Trigonal Fe3Al2Sn from first principles

Fe3Al2Sn was derived from Fe3Al2Si (P-3m1) by replacing Si by Sn.

Method
Structure relaxed by PBEsol in the program VASP. Also run on that structure: the hybrid HSE06 (our DFT code).

Computing times, on virtual CPUs of a shared AMD EPYC server
Method | k-points | One run
PBEsol (VASP) | 11×11×8 | not given
r2SCAN (our DFT code) | 11×11×8 | 49 s on 1 CPU
HSE06 (our DFT code) | 9×9×7 | 44 s on 8 CPUs
HSE12s (our DFT code) | 9×9×7 | 49 s on 8 CPUs
PBEsol+DMFT (w2dynamics) | 14×14×10 | not given
One run is the wall time to compute the 6-atom cell from scratch, at fixed geometry with those k-points, plus any analysis of its bands, orbitals and charges, which differs between methods. DMFT's k-points and times are for primitive cells, which can have fewer atoms, and one run covers its bands and all the iterations of its loop.

The anisotropy is the energy with the spins across an axis, as a mean over such directions, less that with them along it. Here that axis is the crystal's main axis of symmetry. It is the spin-orbit part alone, with no dipolar or shape energy, for a perfectly ordered crystal at 0 K, from the magnetic force theorem on a finer k-mesh than the one listed (in the first method, 18×18×13). In tests on 17 metals, PBEsol gave the measured sign for 16, but came within a factor of two for only 10. HSE06 tends to make a metal's bands too wide and its moments too large, so a GGA is often nearer to measurement. Bulk Fe3Al2Sn was computed with parallel spins. At its relaxed geometry under PBEsol, the lower of two antiparallel starts ends about 25 meV per magnetic atom higher, and no other order was tried.

Structure
The crystal is trigonal (P-3m1). Its primitive cell in POSCAR format:
Fe3Al2Sn
1.0
-2.0647 3.5761 0
-2.0647 -3.5761 0
0 0 5.0871
Al Sn Fe
2 1 3
Direct
0.3333 0.6667 0.8472
0.6667 0.3333 0.1528
0 0 0.5
0 0 0
0.3333 0.6667 0.3276
0.6667 0.3333 0.6724

Stability
At 0 K, PBEsol in our DFT code finds no imaginary vibration at the zone centre, though r2SCAN in our DFT code finds almost no stiffness against one strain.

Properties
Method | Formation energy (eV/atom) | Spin moment per atom (μB) | Volume per atom (Å³) | Magnetocrystalline anisotropy (positive for an easy axis), in meV/atom
PBEsol | −0.183 | 0.18 | 12.52 | 0.001
HSE06 | n/a | 1.05 | n/a | n/a

It has no band gap in PBEsol, and the states at the Fermi level are mainly Fe d. It has none in HSE06 or HSE12s either. LDA in the program GPAW has no result, as it didn't converge within the allowed steps. Local-orbital LDA in the program CP2K has no result, as it failed a test of convergence. Dynamical mean-field theory (PBEsol+DMFT in w2dynamics; U = 6.6 eV and J = 0.82 eV on Fe d) describes the paramagnet at 600 K. Such results depend on U and J. The paramagnet is a Fermi liquid. It has a mass enhancement of 1.6 and no large unscreened d moment.